Mg2HfTiO6 (I4mm)

This crystal was modelled from Pb2HfTiO6 (I4mm) by replacing Pb by Mg.

How was it computed?
We optimised the atoms and lattice with plane-wave PBEsol in VASP, keeping the symmetry. We then ran mBJ (VASP) on the result. For comparison we relaxed it with the machine-learned potential SevenNet-0.

Computing times, on virtual CPUs of a shared server
Method | k-points | One run
PBEsol (VASP) | 6×6×6 | 1.7 min on 1 CPU
mBJ (VASP) | 6×6×6 | 16 min on 1 CPU
SevenNet-0 | n/a | under 1 s on 1 CPU
One run is the wall time to compute the 10-atom cell from scratch, at fixed geometry with those k-points, plus any analysis of its bands, orbitals and charges, which differs between methods.

A machine-learned potential finds that this structure, once disturbed, distorts and gains at least 188 meV per atom.

Where are the atoms?
{"space_group": "I4mm (No. 107)", "abc_angstrom": [5.34, 5.34, 9.104], "angles": [90, 90, 90], "sites": [["O", "8c", 0.2524, 0.2524, 0.3323], ["O", "2a", 0, 0, 0.5815], ["O", "2a", 0, 0, 0.0492], ["Ti", "2a", 0, 0, 0.7722], ["Hf", "2a", 0, 0, 0.2559], ["Mg", "4b", 0, 0.5, 0.4279]]}

Hf has 5 O at 1.88 to 2.03 Å; Mg has 4 O at 2.08 Å; Ti has 5 O at 1.74 to 1.95 Å.

What is known of its stability?
At 0 K, PBEsol finds it unstable, with imaginary vibration at the zone centre (down to 169i cm⁻¹).

What does the calculation predict?
Property | PBEsol | mBJ | SevenNet-0
Band gap (eV) | 2.82 | 4.33 | n/a
Formation energy (eV/atom) | −2.887 | n/a | −2.822
Volume per atom (Å³) | 12.98 | n/a | 13.65
Long-wavelength refractive index | 1.99 | n/a | n/a
Highest TO phonon at Γ (cm⁻¹) | 851 | n/a | 838

In PBEsol the gap is direct; the valence edge is mainly O p.